Crystal record: Cu5AuSn2 (Amm2)

The starting structure is that of Cu3Sn (P6_3/mmc), with 1/6 of the Cu replaced by Au in one ordered arrangement.

The geometry is from PBEsol (VASP, 500 eV cutoff) under symmetry constraints. Values from the machine-learned potential PET-OMat-S follow a separate relaxation.

Computing times, on virtual CPUs of a shared server
Method | k-points | One run
PBEsol (VASP) | 9×8×8 | 3.6 min on 2 CPUs
r2SCAN (VASP) | 9×8×8 | 6.6 min on 8 CPUs
PET-OMat-S | n/a | under 1 s on 1 CPU
One run is the wall time to compute the 8-atom cell from scratch, at fixed geometry with those k-points, plus any analysis of its bands, orbitals and charges, which differs between methods.

The density of states is a broadened average over interpolated bands, and can be 20% or more from the value at the Fermi level itself.

data_Cu5AuSn2
_symmetry_space_group_name_H-M 'Amm2'
_symmetry_Int_Tables_number 38
_cell_length_a 4.282
_cell_length_b 5.682
_cell_length_c 9.704
_cell_angle_alpha 90
_cell_angle_beta 90
_cell_angle_gamma 90
loop_
_atom_site_label
_atom_site_fract_x
_atom_site_fract_y
_atom_site_fract_z
Cu1 0 0.2736 0.4186
Cu2 0.5 0 0.8447
Cu3 0.5 0.2411 0.0735
Sn1 0.5 0 0.3434
Sn2 0 0 0.667
Au1 0 0 0.1606

At 0 K, PET-OMat-S finds no imaginary vibration in a supercell of 64 atoms.

Formation energy (eV/atom): PBEsol gives −0.028, PET-OMat-S gives −0.009
Volume per atom (Å³): PBEsol gives 14.76, PET-OMat-S gives 15.48
Bulk modulus (GPa): PET-OMat-S gives 101
Density of states at E_F (states/eV per atom): PBEsol gives 0.26

It has no band gap in PBEsol.